Triclinic Pt2Te2Se5S3 from first principles

Pt2Te2Se5S3 was modelled from PtTeSe4 (C2/m) by replacing 37.5% of the Se by S in an ordered pattern.

Method
The DFT code relaxed the cell in rVV10, with the DFT code's soft PAW datasets, plane waves to 420 eV, Gaussian smearing of 0.1 eV. A copy was also relaxed with r2SCAN+D3(BJ) and the hybrid HSE06+D3(BJ).

Computing times, on virtual CPUs of a shared AMD EPYC server
Method | k-points | One run
rVV10 | 5×5×5 | 3.7 min on 1 CPU
r2SCAN+D3(BJ) | 5×5×5 | 81 s on 2 CPUs
HSEsol | 5×5×5 | 2.4 min on 8 CPUs
HSE06+D3(BJ) | 5×5×5 | 2.2 min on 8 CPUs
One run is the wall time to compute the 12-atom cell from scratch, at fixed geometry with those k-points, plus any analysis of its bands, orbitals and charges, which differs between methods.

The formation energy's elemental references include the S8 molecule. HSE06+D3(BJ): In tests on layered crystals, this functional made a layer's own lattice about 1% too small, and put the layers about 3% too close. The density of states is a broadened average over interpolated bands, and can be 20% or more from the value at the Fermi level itself. The geometry comes from the rVV10 functional, which tends to make lattice constants too large, by up to about 3%.

Properties
Method | Formation energy (eV/atom) | Volume per atom (Å³) | Bulk modulus (GPa) | Density of states within 0.4 eV of E_F (states/eV per atom)
rVV10 | −0.140 | 24.11 | 34 | 0.32
r2SCAN+D3(BJ) | −0.161 | 23.70 | 31 | 0.21
HSE06+D3(BJ) | −0.151 | 22.00 | n/a | n/a

It has no band gap in rVV10, and the states at the Fermi level are mainly Se p and S p.

Stability
At 0 K, rVV10 finds no imaginary vibration at the zone centre. Its rVV10 energy of mixing from PtTeSe4 and PtTeS4 in the C2/m structure is +5 meV/atom.

Structure
Triclinic, P1 (No. 1), with a = 6.741 Å, b = 6.918 Å, c = 7.631 Å, α = 105.9°, β = 106.7°, γ = 110.8°
Se (0.549, 0.829, 0.845), (0.545, 0.834, 0.344), (0.458, 0.162, 0.653), (0.999, 0.731, 0.682), (0.002, 0.270, 0.319)
S (0.434, 0.174, 0.157), (0.984, 0.759, 0.186), (0.024, 0.245, 0.815)
Te (0.498, 0.497, 0.496), (0.502, 0.496, 0.001)
Pt (0.004, 0.002, 0.002), (0.002, 0.000, 0.500)